Relaxed structures: AuCu5Sn4Bi2

In AuCu5Sn4Bi2, one Bi atom in 6 (next to 6 Cu) was replaced by Si, Ag or Sb. All runs used one cell of 36 atoms, in which the atoms and the lattice relaxed.

AuCu5Sn4Bi2 (P3m1), relaxed in optPBE-vdW (VASP):
{"group": "P3m1", "cell": {"a": 4.346, "c": 15.756}, "sites": [["Au", "1a", 0, 0, 0.3366], ["Bi", "1b", "1/3", "2/3", 0.2351], ["Bi", "1b", "1/3", "2/3", 0.5912], ["Cu", "1a", 0, 0, 0.1534], ["Cu", "1a", 0, 0, 0.508], ["Cu", "1a", 0, 0, 0.6752], ["Cu", "1a", 0, 0, 0.8351], ["Cu", "1a", 0, 0, 0.994], ["Sn", "1b", "1/3", "2/3", 0.914], ["Sn", "1c", "2/3", "1/3", 0.0736], ["Sn", "1c", "2/3", "1/3", 0.427], ["Sn", "1c", "2/3", "1/3", 0.7567]]}

AuCu5Sn4Bi2 (P3m1), relaxed in HSE06 (our DFT code):
{"group": "P3m1", "cell": {"a": 4.284, "c": 15.538}, "sites": [["Au", "1a", 0, 0, 0.6639], ["Bi", "1b", "1/3", "2/3", 0.4091], ["Bi", "1b", "1/3", "2/3", 0.7642], ["Cu", "1a", 0, 0, 0.0052], ["Cu", "1a", 0, 0, 0.1648], ["Cu", "1a", 0, 0, 0.3258], ["Cu", "1a", 0, 0, 0.4929], ["Cu", "1a", 0, 0, 0.8448], ["Sn", "1b", "1/3", "2/3", 0.0855], ["Sn", "1c", "2/3", "1/3", 0.2432], ["Sn", "1c", "2/3", "1/3", 0.5743], ["Sn", "1c", "2/3", "1/3", 0.9263]]}

Si substituting for Bi (next to 6 Cu) in AuCu5Sn4Bi2 (P3m1), 1 in 6, relaxed in r2SCAN (our DFT code):
{"group": "P31m", "cell": {"a": 7.327, "c": 15.418}, "sites": [["Au", "3c", 0, 0.3323, 0.3401], ["Bi", "1a", 0, 0, 0.2364], ["Bi", "2b", "1/3", "2/3", 0.2348], ["Bi", "2b", "1/3", "2/3", 0.5922], ["Cu", "3c", 0, 0.2929, 0.6707], ["Cu", "3c", 0, 0.3004, 0.5125], ["Cu", "3c", 0, 0.3323, 0.9927], ["Cu", "3c", 0, 0.3323, 0.1533], ["Cu", "3c", 0, 0.3334, 0.8322], ["Si", "1a", 0, 0, 0.5885], ["Sn", "1a", 0, 0, 0.9108], ["Sn", "2b", "1/3", "2/3", 0.9125], ["Sn", "3c", 0, 0.659, 0.4326], ["Sn", "3c", 0, 0.6607, 0.7552], ["Sn", "3c", 0, 0.6668, 0.0724]]}

Si substituting for Bi (next to 6 Cu) in AuCu5Sn4Bi2 (P3m1), 1 in 6, relaxed in PBEsol (our DFT code):
{"group": "P31m", "cell": {"a": 7.29, "c": 15.274}, "sites": [["Au", "3c", 0, 0.332, 0.3394], ["Bi", "1a", 0, 0, 0.2371], ["Bi", "2b", "1/3", "2/3", 0.2358], ["Bi", "2b", "1/3", "2/3", 0.5924], ["Cu", "3c", 0, 0.2945, 0.6706], ["Cu", "3c", 0, 0.3004, 0.512], ["Cu", "3c", 0, 0.3322, 0.9931], ["Cu", "3c", 0, 0.3325, 0.154], ["Cu", "3c", 0, 0.3331, 0.8323], ["Si", "1a", 0, 0, 0.5892], ["Sn", "1a", 0, 0, 0.9111], ["Sn", "2b", "1/3", "2/3", 0.913], ["Sn", "3c", 0, 0.6587, 0.4319], ["Sn", "3c", 0, 0.6596, 0.7543], ["Sn", "3c", 0, 0.6667, 0.0725]]}

Si substituting for Bi (next to 6 Cu) in AuCu5Sn4Bi2 (P3m1), 1 in 6, relaxed in optPBE-vdW (VASP):
{"group": "P31m", "cell": {"a": 7.461, "c": 15.721}, "sites": [["Au", "3c", 0, 0.3309, 0.3402], ["Bi", "1a", 0, 0, 0.2372], ["Bi", "2b", "1/3", "2/3", 0.2362], ["Bi", "2b", "1/3", "2/3", 0.5921], ["Cu", "3c", 0, 0.2917, 0.6705], ["Cu", "3c", 0, 0.2965, 0.5129], ["Cu", "3c", 0, 0.3323, 0.9925], ["Cu", "3c", 0, 0.3324, 0.8321], ["Cu", "3c", 0, 0.3331, 0.1531], ["Si", "1a", 0, 0, 0.5897], ["Sn", "1a", 0, 0, 0.9111], ["Sn", "2b", "1/3", "2/3", 0.9129], ["Sn", "3c", 0, 0.6572, 0.4315], ["Sn", "3c", 0, 0.6581, 0.7539], ["Sn", "3c", 0, 0.6666, 0.0731]]}

Si substituting for Bi (next to 6 Cu) in AuCu5Sn4Bi2 (P3m1), 1 in 6, relaxed in HSE06 (our DFT code):
{"group": "P31m", "cell": {"a": 7.357, "c": 15.484}, "sites": [["Au", "3c", 0, 0.3323, 0.3391], ["Bi", "1a", 0, 0, 0.2384], ["Bi", "2b", "1/3", "2/3", 0.2364], ["Bi", "2b", "1/3", "2/3", 0.5918], ["Cu", "3c", 0, 0.2959, 0.6699], ["Cu", "3c", 0, 0.3007, 0.5113], ["Cu", "3c", 0, 0.3321, 0.9936], ["Cu", "3c", 0, 0.3321, 0.1552], ["Cu", "3c", 0, 0.3329, 0.8325], ["Si", "1a", 0, 0, 0.5891], ["Sn", "1a", 0, 0, 0.9113], ["Sn", "2b", "1/3", "2/3", 0.9131], ["Sn", "3c", 0, 0.6585, 0.4307], ["Sn", "3c", 0, 0.6592, 0.7538], ["Sn", "3c", 0, 0.667, 0.0732]]}

Ag substituting for Bi (next to 6 Cu) in AuCu5Sn4Bi2 (P3m1), 1 in 6, relaxed in r2SCAN (our DFT code):
{"group": "P31m", "cell": {"a": 7.327, "c": 15.478}, "sites": [["Ag", "1a", 0, 0, 0.5913], ["Au", "3c", 0, 0.34, 0.3388], ["Bi", "1a", 0, 0, 0.239], ["Bi", "2b", "1/3", "2/3", 0.2346], ["Bi", "2b", "1/3", "2/3", 0.5912], ["Cu", "3c", 0, 0.327, 0.5098], ["Cu", "3c", 0, 0.3276, 0.6742], ["Cu", "3c", 0, 0.3314, 0.1527], ["Cu", "3c", 0, 0.3342, 0.9932], ["Cu", "3c", 0, 0.3366, 0.8338], ["Sn", "1a", 0, 0, 0.9138], ["Sn", "2b", "1/3", "2/3", 0.9125], ["Sn", "3c", 0, 0.6672, 0.0717], ["Sn", "3c", 0, 0.6714, 0.7533], ["Sn", "3c", 0, 0.6723, 0.4323]]}

Ag substituting for Bi (next to 6 Cu) in AuCu5Sn4Bi2 (P3m1), 1 in 6, relaxed in PBEsol (our DFT code):
{"group": "P31m", "cell": {"a": 7.288, "c": 15.334}, "sites": [["Ag", "1a", 0, 0, 0.591], ["Au", "3c", 0, 0.3395, 0.3384], ["Bi", "1a", 0, 0, 0.2394], ["Bi", "2b", "1/3", "2/3", 0.2353], ["Bi", "2b", "1/3", "2/3", 0.5914], ["Cu", "3c", 0, 0.3264, 0.6736], ["Cu", "3c", 0, 0.3267, 0.5098], ["Cu", "3c", 0, 0.3315, 0.1534], ["Cu", "3c", 0, 0.3341, 0.9934], ["Cu", "3c", 0, 0.3365, 0.8336], ["Sn", "1a", 0, 0, 0.9136], ["Sn", "2b", "1/3", "2/3", 0.9127], ["Sn", "3c", 0, 0.6672, 0.0719], ["Sn", "3c", 0, 0.6708, 0.7526], ["Sn", "3c", 0, 0.6718, 0.4324]]}

Ag substituting for Bi (next to 6 Cu) in AuCu5Sn4Bi2 (P3m1), 1 in 6, relaxed in optPBE-vdW (VASP):
{"group": "P31m", "cell": {"a": 7.462, "c": 15.783}, "sites": [["Ag", "1a", 0, 0, 0.5916], ["Au", "3c", 0, 0.3391, 0.3388], ["Bi", "1a", 0, 0, 0.2396], ["Bi", "2b", "1/3", "2/3", 0.2355], ["Bi", "2b", "1/3", "2/3", 0.5909], ["Cu", "3c", 0, 0.3247, 0.51], ["Cu", "3c", 0, 0.3259, 0.6739], ["Cu", "3c", 0, 0.3314, 0.1526], ["Cu", "3c", 0, 0.3336, 0.9931], ["Cu", "3c", 0, 0.3365, 0.8337], ["Sn", "1a", 0, 0, 0.9132], ["Sn", "2b", "1/3", "2/3", 0.9128], ["Sn", "3c", 0, 0.6668, 0.0727], ["Sn", "3c", 0, 0.6703, 0.7525], ["Sn", "3c", 0, 0.6711, 0.4318]]}

Ag substituting for Bi (next to 6 Cu) in AuCu5Sn4Bi2 (P3m1), 1 in 6, relaxed in HSE06 (our DFT code):
{"group": "P31m", "cell": {"a": 7.358, "c": 15.568}, "sites": [["Ag", "1a", 0, 0, 0.5915], ["Au", "3c", 0, 0.3406, 0.3377], ["Bi", "1a", 0, 0, 0.2412], ["Bi", "2b", "1/3", "2/3", 0.2357], ["Bi", "2b", "1/3", "2/3", 0.5905], ["Cu", "3c", 0, 0.328, 0.5084], ["Cu", "3c", 0, 0.3299, 0.6736], ["Cu", "3c", 0, 0.3308, 0.1544], ["Cu", "3c", 0, 0.3344, 0.9942], ["Cu", "3c", 0, 0.3372, 0.8341], ["Sn", "1a", 0, 0, 0.9148], ["Sn", "2b", "1/3", "2/3", 0.9133], ["Sn", "3c", 0, 0.6672, 0.0725], ["Sn", "3c", 0, 0.6718, 0.7531], ["Sn", "3c", 0, 0.672, 0.4298]]}

Sb substituting for Bi (next to 6 Cu) in AuCu5Sn4Bi2 (P3m1), 1 in 6, relaxed in r2SCAN (our DFT code):
{"group": "P31m", "cell": {"a": 7.372, "c": 15.447}, "sites": [["Au", "3c", 0, 0.3323, 0.3377], ["Bi", "1a", 0, 0, 0.2345], ["Bi", "2b", "1/3", "2/3", 0.2341], ["Bi", "2b", "1/3", "2/3", 0.5914], ["Cu", "3c", 0, 0.322, 0.6741], ["Cu", "3c", 0, 0.3231, 0.5093], ["Cu", "3c", 0, 0.3328, 0.8344], ["Cu", "3c", 0, 0.333, 0.1533], ["Cu", "3c", 0, 0.333, 0.9936], ["Sb", "1a", 0, 0, 0.5908], ["Sn", "1a", 0, 0, 0.9132], ["Sn", "2b", "1/3", "2/3", 0.9137], ["Sn", "3c", 0, 0.6632, 0.4288], ["Sn", "3c", 0, 0.664, 0.7573], ["Sn", "3c", 0, 0.6666, 0.0725]]}

Sb substituting for Bi (next to 6 Cu) in AuCu5Sn4Bi2 (P3m1), 1 in 6, relaxed in PBEsol (our DFT code):
{"group": "P31m", "cell": {"a": 7.337, "c": 15.288}, "sites": [["Au", "3c", 0, 0.3322, 0.3371], ["Bi", "1a", 0, 0, 0.2352], ["Bi", "2b", "1/3", "2/3", 0.2351], ["Bi", "2b", "1/3", "2/3", 0.5916], ["Cu", "3c", 0, 0.3222, 0.6736], ["Cu", "3c", 0, 0.3231, 0.5091], ["Cu", "3c", 0, 0.3327, 0.994], ["Cu", "3c", 0, 0.3331, 0.8343], ["Cu", "3c", 0, 0.3332, 0.1541], ["Sb", "1a", 0, 0, 0.5911], ["Sn", "1a", 0, 0, 0.9131], ["Sn", "2b", "1/3", "2/3", 0.9142], ["Sn", "3c", 0, 0.6632, 0.4283], ["Sn", "3c", 0, 0.6638, 0.7565], ["Sn", "3c", 0, 0.6666, 0.0727]]}

Sb substituting for Bi (next to 6 Cu) in AuCu5Sn4Bi2 (P3m1), 1 in 6, relaxed in optPBE-vdW (VASP):
{"group": "P31m", "cell": {"a": 7.51, "c": 15.736}, "sites": [["Au", "3c", 0, 0.3322, 0.3376], ["Bi", "1a", 0, 0, 0.2356], ["Bi", "2b", "1/3", "2/3", 0.2354], ["Bi", "2b", "1/3", "2/3", 0.5914], ["Cu", "3c", 0, 0.322, 0.6738], ["Cu", "3c", 0, 0.3226, 0.5095], ["Cu", "3c", 0, 0.3327, 0.8343], ["Cu", "3c", 0, 0.3329, 0.9936], ["Cu", "3c", 0, 0.3333, 0.1534], ["Sb", "1a", 0, 0, 0.591], ["Sn", "1a", 0, 0, 0.913], ["Sn", "2b", "1/3", "2/3", 0.9137], ["Sn", "3c", 0, 0.6629, 0.4281], ["Sn", "3c", 0, 0.6633, 0.756], ["Sn", "3c", 0, 0.6667, 0.0735]]}

Sb substituting for Bi (next to 6 Cu) in AuCu5Sn4Bi2 (P3m1), 1 in 6, relaxed in HSE06 (our DFT code):
{"group": "P31m", "cell": {"a": 7.402, "c": 15.519}, "sites": [["Au", "3c", 0, 0.3323, 0.337], ["Bi", "1a", 0, 0, 0.2365], ["Bi", "2b", "1/3", "2/3", 0.2361], ["Bi", "2b", "1/3", "2/3", 0.5912], ["Cu", "3c", 0, 0.3226, 0.6728], ["Cu", "3c", 0, 0.3228, 0.5085], ["Cu", "3c", 0, 0.3327, 0.8344], ["Cu", "3c", 0, 0.3327, 0.9944], ["Cu", "3c", 0, 0.333, 0.1551], ["Sb", "1a", 0, 0, 0.591], ["Sn", "1a", 0, 0, 0.9136], ["Sn", "2b", "1/3", "2/3", 0.9145], ["Sn", "3c", 0, 0.6629, 0.4267], ["Sn", "3c", 0, 0.6635, 0.7559], ["Sn", "3c", 0, 0.6666, 0.0735]]}
